Relaxed structures: SnTe

The crystal structure of SnTe was changed from Cmcm to wurtzite, zinc blende, rocksalt or Pnma. The composition was held, and the atoms and the lattice relaxed within each structure's symmetry.

SnTe (P63/mmc), unstable to distortion according to a learned potential, relaxed in rev-vdW-DF2 (VASP):
{"group": "P6_3/mmc", "cell": {"a": 5.38, "c": 6.445}, "sites": [["Sn", "2d", "1/3", "2/3", 0.75], ["Te", "2c", "1/3", "2/3", 0.25]]}

SnTe (F-43m), unstable to distortion according to a learned potential, relaxed in rev-vdW-DF2 (VASP):
{"group": "F-43m", "cell": {"a": 7.161}, "sites": [["Sn", "4a", 0, 0, 0], ["Te", "4d", 0.25, 0.25, 0.75]]}
